Computed properties of Au3Cu7 (C2/m)

The starting structure is a calculated one from the Alexandria database (agm003291164).

How was it computed?
r2SCAN: meta-GGA DFT (our DFT code), gave the structure
PBEsol: plane-wave DFT (our DFT code), relaxed for itself
PET-OMat-S: machine-learned potential, relaxed for itself

Computing times, on virtual CPUs of a shared AMD EPYC server
Method | k-points | One run
r2SCAN (our DFT code) | 8×6×8 | 2.9 min on 1 CPU
r2SCAN (VASP) | 8×6×8 | not given
PBEsol (our DFT code) | 8×6×8 | 1.9 min on 1 CPU
r2SCAN+SOC (our DFT code) | 8×6×8 | 2.4 min on 6 CPUs
r2SCAN-L (VASP) | 8×6×8 | not given
HSE06 (our DFT code) | 8×6×8 | 3.1 min on 12 CPUs
HSEsol (our DFT code) | 8×6×8 | 1.8 min on 12 CPUs
PET-OMat-S | n/a | under 1 s on 1 CPU
One run is the wall time to compute the 10-atom cell from scratch, at fixed geometry with those k-points, plus any analysis of its bands, orbitals and charges, which differs between methods.

The density of states is a broadened average over interpolated bands, and can be 20% or more from the value at the Fermi level itself.

What does the calculation predict?
Property | r2SCAN | PBEsol | PET-OMat-S
Formation energy (eV/atom) | −0.037 | −0.038 | −0.045
Volume per atom (Å³) | 13.36 | 13.12 | 13.72
Bulk modulus (GPa) | n/a | 171 | 140
Density of states at E_F (states/eV per atom) | 0.27 | 0.29 | n/a
Shear modulus (GPa) | n/a | 50 | 37
Debye temperature from elasticity (K) | n/a | 277 | 240
Highest phonon at Γ (cm⁻¹) | n/a | 220 | 206

It has no band gap in r2SCAN. It has none in HSE06 or HSEsol either.

What is known of its stability?
At 0 K, PBEsol finds no imaginary vibration at the zone centre.

Where are the atoms?
data_Au3Cu7
_symmetry_space_group_name_H-M 'C2/m'
_symmetry_Int_Tables_number 12
_cell_length_a 13.627
_cell_length_b 3.763
_cell_length_c 5.334
_cell_angle_alpha 90
_cell_angle_beta 102.24
_cell_angle_gamma 90
loop_
_atom_site_label
_atom_site_fract_x
_atom_site_fract_y
_atom_site_fract_z
Cu1 0 0 0
Cu2 0.1997 0 0.6005
Cu3 0.5993 0 0.3061
Cu4 0.4031 0 0.197
Au1 0 0 0.5
Au2 0.1954 0 0.1102